Relaxed structures: Ti4InAlC2

In Ti4InAlC2, every Ti atom was replaced by Mn, Hf or Ta. Each began in the structure of Ti4InAlC2, and the atoms and the lattice relaxed within its symmetry.

Mn4InAlC2 (P-6m2), held on the lattice of Ti4InAlC2, spin-polarized, relaxed in PBE (GPAW):
{"group": "P-6m2", "cell": {"a": 3.106, "c": 13.953}, "sites": [["Al", "1a", 0, 0, 0], ["C", "2h", "1/3", "2/3", 0.2309], ["In", "1f", "2/3", "1/3", 0.5], ["Mn", "2g", 0, 0, 0.299], ["Mn", "2i", "2/3", "1/3", 0.1582]]}
